Relaxed structures: AcHgO6I

Biaxial strain was applied to AcHgO6I in the (10-10) plane. Positive strain is tensile. Indices refer to the conventional cell of the ordered crystal (P312). The atoms and the rest of the lattice relaxed, so that the only stress is the imposed one.

AcHgO6I (P312), relaxed in r2SCAN+rVV10 (our DFT code):
{"group": "P312", "cell": {"a": 5.632, "c": 5.081}, "sites": [["Ac", "1f", "2/3", "1/3", 0.5], ["Hg", "1c", "1/3", "2/3", 0], ["I", "1a", 0, 0, 0], ["O", "6l", 0.2742, 0.0013, 0.7858]]}

AcHgO6I (P312), +1% biaxial strain in the (10-10) plane, relaxed in r2SCAN (our DFT code):
{"group": "C2", "cell": {"a": 5.701, "b": 9.668, "c": 5.173, "beta": 90.0}, "sites": [["Ac", "2b", 0, 0.6673, 0.5], ["Hg", "2a", 0, 0.9977, 0], ["I", "2a", 0, 0.3334, 0], ["O", "4c", 0.1344, 0.472, 0.7895], ["O", "4c", 0.1388, 0.1964, 0.7892], ["O", "4c", 0.2295, 0.8324, 0.7874]]}

AcHgO6I (P312), +1% biaxial strain in the (10-10) plane, relaxed in PBEsol (our DFT code):
{"group": "C2", "cell": {"a": 5.682, "b": 9.634, "c": 5.152, "beta": 90.0}, "sites": [["Ac", "2b", 0, 0.6675, 0.5], ["Hg", "2a", 0, 0.9977, 0], ["I", "2a", 0, 0.3334, 0], ["O", "4c", 0.1352, 0.4733, 0.7868], ["O", "4c", 0.1402, 0.1953, 0.7864], ["O", "4c", 0.227, 0.8322, 0.7849]]}

AcHgO6I (P312), +1% biaxial strain in the (10-10) plane, relaxed in r2SCAN+rVV10 (our DFT code):
{"group": "C2", "cell": {"a": 5.689, "b": 9.644, "c": 5.132, "beta": 90.0}, "sites": [["Ac", "2b", 0, 0.6674, 0.5], ["Hg", "2a", 0, 0.9975, 0], ["I", "2a", 0, 0.3334, 0], ["O", "4c", 0.1354, 0.472, 0.7883], ["O", "4c", 0.1388, 0.1961, 0.788], ["O", "4c", 0.2297, 0.8328, 0.7854]]}

AcHgO6I (P312), +2% biaxial strain in the (10-10) plane, relaxed in r2SCAN (our DFT code):
{"group": "C2", "cell": {"a": 5.757, "b": 9.559, "c": 5.224, "beta": 90.0}, "sites": [["Ac", "2b", 0, 0.3322, 0.5], ["Hg", "2a", 0, 0.0048, 0], ["I", "2a", 0, 0.6664, 0], ["O", "4c", 0.1337, 0.5265, 0.2084], ["O", "4c", 0.1392, 0.8044, 0.209], ["O", "4c", 0.2322, 0.1674, 0.2124]]}

AcHgO6I (P312), +2% biaxial strain in the (10-10) plane, relaxed in PBEsol (our DFT code):
{"group": "C2", "cell": {"a": 5.738, "b": 9.525, "c": 5.203, "beta": 90.0}, "sites": [["Ac", "2b", 0, 0.3318, 0.5], ["Hg", "2a", 0, 0.0047, 0], ["I", "2a", 0, 0.6665, 0], ["O", "4c", 0.1343, 0.5252, 0.2111], ["O", "4c", 0.1407, 0.8055, 0.2118], ["O", "4c", 0.2296, 0.1678, 0.2148]]}

AcHgO6I (P312), +2% biaxial strain in the (10-10) plane, relaxed in r2SCAN+rVV10 (our DFT code):
{"group": "C2", "cell": {"a": 5.745, "b": 9.531, "c": 5.183, "beta": 90.0}, "sites": [["Ac", "2b", 0, 0.668, 0.5], ["Hg", "2a", 0, 0.9948, 0], ["I", "2a", 0, 0.3335, 0], ["O", "4c", 0.135, 0.4736, 0.7908], ["O", "4c", 0.1397, 0.1953, 0.7901], ["O", "4c", 0.2328, 0.833, 0.785]]}

AcHgO6I (P312), +3% biaxial strain in the (10-10) plane, relaxed in r2SCAN (our DFT code):
{"group": "C2", "cell": {"a": 5.814, "b": 9.45, "c": 5.276, "beta": 90.0}, "sites": [["Ac", "2b", 0, 0.3318, 0.5], ["Hg", "2a", 0, 0.0074, 0], ["I", "2a", 0, 0.6663, 0], ["O", "4c", 0.1329, 0.5249, 0.2063], ["O", "4c", 0.1395, 0.8052, 0.2071], ["O", "4c", 0.2348, 0.1672, 0.2123]]}

AcHgO6I (P312), +3% biaxial strain in the (10-10) plane, relaxed in PBEsol (our DFT code):
{"group": "C2", "cell": {"a": 5.795, "b": 9.416, "c": 5.254, "beta": 90.0}, "sites": [["Ac", "2b", 0, 0.6687, 0.5], ["Hg", "2a", 0, 0.9926, 0], ["I", "2a", 0, 0.3337, 0], ["O", "4c", 0.1334, 0.4764, 0.7908], ["O", "4c", 0.1408, 0.1936, 0.79], ["O", "4c", 0.2321, 0.8324, 0.7856]]}

AcHgO6I (P312), +3% biaxial strain in the (10-10) plane, relaxed in rVV10 (VASP):
{"group": "C2", "cell": {"a": 5.915, "b": 9.615, "c": 5.27, "beta": 90.0}, "sites": [["Ac", "2b", 0, 0.6688, 0.5], ["Hg", "2a", 0, 0.9927, 0], ["I", "2a", 0, 0.3337, 0], ["O", "4c", 0.1333, 0.4759, 0.789], ["O", "4c", 0.1413, 0.1943, 0.7877], ["O", "4c", 0.2336, 0.8322, 0.782]]}

AcHgO6I (P312), +3% biaxial strain in the (10-10) plane, relaxed in r2SCAN+rVV10 (our DFT code):
{"group": "C2", "cell": {"a": 5.801, "b": 9.418, "c": 5.234, "beta": 90.0}, "sites": [["Ac", "2b", 0, 0.6685, 0.5], ["Hg", "2a", 0, 0.9919, 0], ["I", "2a", 0, 0.3336, 0], ["O", "4c", 0.1345, 0.4753, 0.7931], ["O", "4c", 0.1404, 0.1944, 0.7922], ["O", "4c", 0.2359, 0.8333, 0.7846]]}

AcHgO6I (P312), +3% biaxial strain in the (10-10) plane, other dimensions held, relaxed in r2SCAN (our DFT code):
{"group": "C2", "cell": {"a": 5.814, "b": 9.776, "c": 5.276, "beta": 90.0}, "sites": [["Ac", "2b", 0, 0.333, 0.5], ["Hg", "2a", 0, 0.0024, 0], ["I", "2a", 0, 0.6664, 0], ["O", "4c", 0.131, 0.5281, 0.208], ["O", "4c", 0.1367, 0.8031, 0.2081], ["O", "4c", 0.23, 0.1679, 0.2067]]}

AcHgO6I (P312), +3% biaxial strain in the (10-10) plane, other dimensions held, relaxed in PBEsol (our DFT code):
{"group": "C2", "cell": {"a": 5.795, "b": 9.744, "c": 5.254, "beta": 90.0}, "sites": [["Ac", "2b", 0, 0.6672, 0.5], ["Hg", "2a", 0, 0.9975, 0], ["I", "2a", 0, 0.3336, 0], ["O", "4c", 0.1316, 0.4733, 0.7894], ["O", "4c", 0.1383, 0.1958, 0.7894], ["O", "4c", 0.2274, 0.8317, 0.7909]]}

AcHgO6I (P312), +3% biaxial strain in the (10-10) plane, other dimensions held, relaxed in r2SCAN+rVV10 (our DFT code):
{"group": "C2", "cell": {"a": 5.801, "b": 9.756, "c": 5.234, "beta": 90.0}, "sites": [["Ac", "2b", 0, 0.6673, 0.5], ["Hg", "2a", 0, 0.9974, 0], ["I", "2a", 0, 0.3336, 0], ["O", "4c", 0.132, 0.4719, 0.7911], ["O", "4c", 0.137, 0.1967, 0.7908], ["O", "4c", 0.2302, 0.8323, 0.7913]]}
